Crystal record: PdAu5Ga2Bi2 (P3m1)

PdAu5Ga2Bi2 was derived from CoAu5In2Bi2 (P3m1; itself made from Au3In2 by substitution) by replacing In by Ga, then replacing Co by Pd.

The geometry is from PBEsol (GPAW, 650 eV cutoff) under symmetry constraints. Values from the machine-learned potential PET-OMat-S follow a separate relaxation.

Computing times, on virtual CPUs of a shared Intel Xeon server
Method | k-points | One run
PBEsol (GPAW) | 8×8×3 | 2.1 min on 6 CPUs
r2SCAN (VASP) | 8×8×3 | not given
PET-OMat-S | n/a | under 1 s on 1 CPU
One run is the wall time to compute the 10-atom cell from scratch, at fixed geometry with those k-points, plus any analysis of its bands, orbitals and charges, which differs between methods.

A machine-learned potential finds that this structure, once disturbed, distorts and gains at least 5 meV per atom. Relaxed with PBEsol (VASP) in place of PBEsol (GPAW), this cell has proportions that differ by 4%, so its geometry is uncertain. The density of states is a broadened average over interpolated bands, and can be 20% or more from the value at the Fermi level itself.

Property | Method and value
Formation energy (eV/atom) | PBEsol gives −0.088, PET-OMat-S gives −0.094
Volume per atom (Å³) | PBEsol gives 20.93, PET-OMat-S gives 22.72
Bulk modulus (GPa) | PET-OMat-S gives 64
Density of states at E_F (states/eV per atom) | PBEsol gives 0.36

It has no band gap in PBEsol.

At 0 K, PET-OMat-S finds it unstable, with imaginary vibration in a supercell of 40 atoms (down to 34i cm⁻¹).

The crystal is trigonal (P3m1). Its primitive cell in JSON:
{"lattice_angstrom": [[4.5222, 0.0, 0.0], [-2.2611, 3.9163, 0.0], [0.0, 0.0, 11.8193]], "species": ["Pd", "Ga", "Ga", "Au", "Au", "Au", "Au", "Au", "Bi", "Bi"], "fractional": [[0.0, 0.0, 0.8915], [0.6667, 0.3333, 0.3619], [0.0, 0.0, 0.6556], [0.0, 0.0, 0.4115], [0.6667, 0.3333, 0.0886], [0.3333, 0.6667, 0.9895], [0.6667, 0.3333, 0.5938], [0.3333, 0.6667, 0.505], [0.0, 0.0, 0.17], [0.6667, 0.3333, 0.8327]]}